Relaxed structures: MgPtO2

A uniaxial stress strained MgPtO2 along [11-20]. Positive strain is tensile. Indices refer to the conventional cell of the ordered crystal (R-3m). The atoms and the rest of the lattice relaxed, so that the only stress is the imposed one.

MgPtO2 (R-3m), +1% uniaxial strain along [11-20], relaxed in PBE (VASP):
{"group": "C2/m", "cell": {"a": 5.109, "b": 2.994, "c": 6.348, "beta": 105.41}, "sites": [["Mg", "2d", 0, 0.5, 0.5], ["O", "4i", 0.1046, 0, 0.3168], ["Pt", "2a", 0, 0, 0]]}

MgPtO2 (R-3m), +2% uniaxial strain along [11-20], relaxed in PBE (VASP):
{"group": "C2/m", "cell": {"a": 5.084, "b": 3.024, "c": 6.337, "beta": 105.22}, "sites": [["Mg", "2d", 0, 0.5, 0.5], ["O", "4i", 0.1037, 0, 0.3171], ["Pt", "2a", 0, 0, 0]]}

MgPtO2 (R-3m), +3% uniaxial strain along [11-20], relaxed in PBE (VASP):
{"group": "C2/m", "cell": {"a": 5.057, "b": 3.053, "c": 6.326, "beta": 105.01}, "sites": [["Mg", "2d", 0, 0.5, 0.5], ["O", "4i", 0.1027, 0, 0.3172], ["Pt", "2a", 0, 0, 0]]}

MgPtO2 (R-3m), +3% uniaxial strain along [11-20], other dimensions held, relaxed in PBE (VASP):
{"group": "C2/m", "cell": {"a": 5.134, "b": 3.053, "c": 6.359, "beta": 105.61}, "sites": [["Mg", "2d", 0, 0.5, 0.5], ["O", "4i", 0.1035, 0, 0.3173], ["Pt", "2a", 0, 0, 0]]}
